Crystal record: TiMo2Pt (F-43m)

TiMo2Pt was modelled from TiMo2Al (F-43m) by replacing Al by Pt.

How was it computed?
We optimised the atoms and lattice with plane-wave r2SCAN in our DFT code, keeping the symmetry. For comparison we relaxed it with PBEsol (our DFT code).

Computing times, on virtual CPUs of a shared Intel Xeon server
Method | k-points | One run
r2SCAN (our DFT code) | 10×10×10 | 62 s on 1 CPU
PBEsol (our DFT code) | 10×10×10 | 34 s on 1 CPU
TPSS (Quantum ESPRESSO) | 10×10×10 | not given
MS1 (VASP) | 10×10×10 | not given
HSE06 (our DFT code) | 8×8×8 | 78 s on 4 CPUs
One run is the wall time to compute the 4-atom cell from scratch, at fixed geometry with those k-points, plus any analysis of its bands, orbitals and charges, which differs between methods.

The plasma energy is the unscreened one, from the bands' slopes on the Fermi surface, which was sampled on a fine grid of its own, and not on the k-mesh. It is not the plasmon's energy, which is shifted by transitions between bands. Among metals that have been measured, Drude fits to optical data mostly come within 10% of such values for simple and noble metals. They are up to about 40% lower for transition metals and their compounds, and lower still for strongly correlated ones. Spin-orbit coupling can matter with Pt: in tests on metals with 5d elements, it lowered the plasma energy by 5% typically and 17% at most. The product ρλ of resistivity and mean free path follows from the Fermi surface alone, which was sampled on a fine grid of its own, and not on the k-mesh. It assumes one mean free path λ for all electrons, and gives neither ρ nor λ by itself. The smaller it is, the less resistivity a thin film's or wire's surfaces add. As a guide to real films it is rough: among metals that have been measured, fits to resistivity against thickness match it for some, and are larger for most, at times tenfold. Spin-orbit coupling can matter with Pt: in tests on W and Pt, it raised ρλ by 10 to 25%.

Where are the atoms?
The crystal is cubic (F-43m). Its primitive cell in extended XYZ format, in Å:
4
Lattice="0 3.1427 3.1427 3.1427 0 3.1427 3.1427 3.1427 0" pbc="T T T"
Pt 1.571 1.571 1.571
Ti 0 0 0
Mo 3.143 3.143 3.143
Mo 4.714 4.714 4.714

What does the calculation predict?
Property | Method and value
Formation energy (eV/atom) | r2SCAN gives −0.246, PBEsol gives −0.237
Volume per atom (Å³) | r2SCAN gives 15.52, PBEsol gives 15.22
Drude plasma energy (mean over directions), in eV | r2SCAN gives 4.69, PBEsol gives 4.69
Resistivity times mean free path, ρλ (mean over directions), in 10⁻¹⁶ Ω m² | r2SCAN gives 7.0, PBEsol gives 6.9

It has no band gap in r2SCAN, and the states at the Fermi level are mainly Mo d and Ti d. It has none in HSE06 either.

What is known of its stability?
At 0 K, PBEsol finds an imaginary vibration in a supercell of 256 atoms, which may only come from too few k-points.